Relaxed structures: Cu2GaAlO4

In strained Cu2GaAlO4, one Cu atom in 8 was replaced by Zn or Cd. All runs used one cell of 32 atoms, in which the atoms and the lattice normal to the strained plane relaxed.

Cu2GaAlO4 (P-3m1), under -3% of biaxial strain in the (0001) plane, relaxed in PBEsol (VASP):
{"group": "P-3m1", "cell": {"a": 2.824, "c": 11.497}, "sites": [["Al", "1a", 0, 0, 0], ["Cu", "2d", "1/3", "2/3", 0.7539], ["Ga", "1b", 0, 0, 0.5], ["O", "2d", "1/3", "2/3", 0.5929], ["O", "2d", "1/3", "2/3", 0.9154]]}

Zn substituting for Cu in Cu2GaAlO4 (P-3m1), under -3% of biaxial strain in the (0001) plane, 1 in 8, spin-polarized, relaxed in PBEsol (VASP):
{"group": "P3m1", "cell": {"a": 5.649, "c": 11.599}, "sites": [["Al", "1b", "1/3", "2/3", 0.0005], ["Al", "3d", 0.3336, 0.1668, 0.0025], ["Cu", "1c", "2/3", "1/3", 0.2459], ["Cu", "3d", 0.1685, 0.3369, 0.2461], ["Cu", "3d", 0.5008, 0.0015, 0.754], ["Ga", "1b", "1/3", "2/3", 0.5002], ["Ga", "3d", 0.3339, 0.167, 0.4973], ["O", "1a", 0, 0, 0.586], ["O", "1a", 0, 0, 0.922], ["O", "1c", "2/3", "1/3", 0.0852], ["O", "1c", "2/3", "1/3", 0.406], ["O", "3d", 0.1678, 0.3355, 0.0856], ["O", "3d", 0.1679, 0.3357, 0.4059], ["O", "3d", 0.5003, 0.0005, 0.916], ["O", "3d", 0.5005, 0.001, 0.5927], ["Zn", "1a", 0, 0, 0.7536]]}

Cd substituting for Cu in Cu2GaAlO4 (P-3m1), under -3% of biaxial strain in the (0001) plane, 1 in 8, spin-polarized, relaxed in PBEsol (VASP):
{"group": "P3m1", "cell": {"a": 5.649, "c": 11.726}, "sites": [["Al", "1b", "1/3", "2/3", 0.0011], ["Al", "3d", 0.334, 0.167, 0.0059], ["Cd", "1a", 0, 0, 0.7529], ["Cu", "1c", "2/3", "1/3", 0.2455], ["Cu", "3d", 0.1709, 0.3419, 0.2463], ["Cu", "3d", 0.5018, 0.0035, 0.7542], ["Ga", "1b", "1/3", "2/3", 0.5012], ["Ga", "3d", 0.3353, 0.1677, 0.4934], ["O", "1a", 0, 0, 0.5742], ["O", "1a", 0, 0, 0.9324], ["O", "1c", "2/3", "1/3", 0.0864], ["O", "1c", "2/3", "1/3", 0.4041], ["O", "3d", 0.1695, 0.3391, 0.0877], ["O", "3d", 0.1698, 0.3396, 0.4042], ["O", "3d", 0.5005, 0.0011, 0.9171], ["O", "3d", 0.5013, 0.0025, 0.592]]}
